Relaxed structures: Ta

Biaxial strain was applied to pure Ta in the (001) plane. Positive strain is tensile. The atoms and the rest of the lattice relaxed, so that the only stress is the imposed one.

Ta (Im-3m), -1.5% biaxial strain in the (001) plane, relaxed in PBEsol (our DFT code):
{"group": "I4/mmm", "cell": {"a": 3.232, "c": 3.343}, "sites": [["Ta", "2a", 0, 0, 0]]}

Ta (Im-3m), -1.5% biaxial strain in the (001) plane, relaxed in PBE (VASP):
{"group": "I4/mmm", "cell": {"a": 3.27, "c": 3.383}, "sites": [["Ta", "2a", 0, 0, 0]]}

Ta (Im-3m), -1.5% biaxial strain in the (001) plane, relaxed in r2SCAN (our DFT code):
{"group": "I4/mmm", "cell": {"a": 3.255, "c": 3.367}, "sites": [["Ta", "2a", 0, 0, 0]]}

Ta (Im-3m), -1.5% biaxial strain in the (001) plane, relaxed in optB88-vdW (CP2K):
{"group": "I4/mmm", "cell": {"a": 3.262, "c": 3.375}, "sites": [["Ta", "2a", 0, 0, 0]]}

Ta (Im-3m), -0.75% biaxial strain in the (001) plane, relaxed in PBEsol (our DFT code):
{"group": "I4/mmm", "cell": {"a": 3.257, "c": 3.312}, "sites": [["Ta", "2a", 0, 0, 0]]}

Ta (Im-3m), -0.75% biaxial strain in the (001) plane, relaxed in PBE (VASP):
{"group": "I4/mmm", "cell": {"a": 3.294, "c": 3.351}, "sites": [["Ta", "2a", 0, 0, 0]]}

Ta (Im-3m), -0.75% biaxial strain in the (001) plane, relaxed in r2SCAN (our DFT code):
{"group": "I4/mmm", "cell": {"a": 3.28, "c": 3.336}, "sites": [["Ta", "2a", 0, 0, 0]]}

Ta (Im-3m), -0.75% biaxial strain in the (001) plane, relaxed in optB88-vdW (CP2K):
{"group": "I4/mmm", "cell": {"a": 3.287, "c": 3.343}, "sites": [["Ta", "2a", 0, 0, 0]]}

Ta (Im-3m), +0.75% biaxial strain in the (001) plane, relaxed in PBEsol (our DFT code):
{"group": "I4/mmm", "cell": {"a": 3.306, "c": 3.252}, "sites": [["Ta", "2a", 0, 0, 0]]}

Ta (Im-3m), +0.75% biaxial strain in the (001) plane, relaxed in PBE (VASP):
{"group": "I4/mmm", "cell": {"a": 3.344, "c": 3.288}, "sites": [["Ta", "2a", 0, 0, 0]]}

Ta (Im-3m), +0.75% biaxial strain in the (001) plane, relaxed in r2SCAN (our DFT code):
{"group": "I4/mmm", "cell": {"a": 3.329, "c": 3.274}, "sites": [["Ta", "2a", 0, 0, 0]]}

Ta (Im-3m), +0.75% biaxial strain in the (001) plane, relaxed in optB88-vdW (CP2K):
{"group": "I4/mmm", "cell": {"a": 3.336, "c": 3.281}, "sites": [["Ta", "2a", 0, 0, 0]]}

Ta (Im-3m), +1.5% biaxial strain in the (001) plane, relaxed in PBEsol (our DFT code):
{"group": "I4/mmm", "cell": {"a": 3.331, "c": 3.224}, "sites": [["Ta", "2a", 0, 0, 0]]}

Ta (Im-3m), +1.5% biaxial strain in the (001) plane, relaxed in PBE (VASP):
{"group": "I4/mmm", "cell": {"a": 3.369, "c": 3.259}, "sites": [["Ta", "2a", 0, 0, 0]]}

Ta (Im-3m), +1.5% biaxial strain in the (001) plane, relaxed in r2SCAN (our DFT code):
{"group": "I4/mmm", "cell": {"a": 3.354, "c": 3.245}, "sites": [["Ta", "2a", 0, 0, 0]]}

Ta (Im-3m), +1.5% biaxial strain in the (001) plane, relaxed in optB88-vdW (CP2K):
{"group": "I4/mmm", "cell": {"a": 3.361, "c": 3.251}, "sites": [["Ta", "2a", 0, 0, 0]]}

Ta (Im-3m), +1.5% biaxial strain in the (001) plane, other dimensions held, relaxed in PBEsol (our DFT code):
{"group": "I4/mmm", "cell": {"a": 3.331, "c": 3.281}, "sites": [["Ta", "2a", 0, 0, 0]]}

Ta (Im-3m), +1.5% biaxial strain in the (001) plane, other dimensions held, relaxed in PBE (VASP):
{"group": "I4/mmm", "cell": {"a": 3.369, "c": 3.319}, "sites": [["Ta", "2a", 0, 0, 0]]}

Ta (Im-3m), +1.5% biaxial strain in the (001) plane, other dimensions held, relaxed in r2SCAN (our DFT code):
{"group": "I4/mmm", "cell": {"a": 3.354, "c": 3.305}, "sites": [["Ta", "2a", 0, 0, 0]]}

Ta (Im-3m), +1.5% biaxial strain in the (001) plane, other dimensions held, relaxed in optB88-vdW (CP2K):
{"group": "I4/mmm", "cell": {"a": 3.361, "c": 3.311}, "sites": [["Ta", "2a", 0, 0, 0]]}
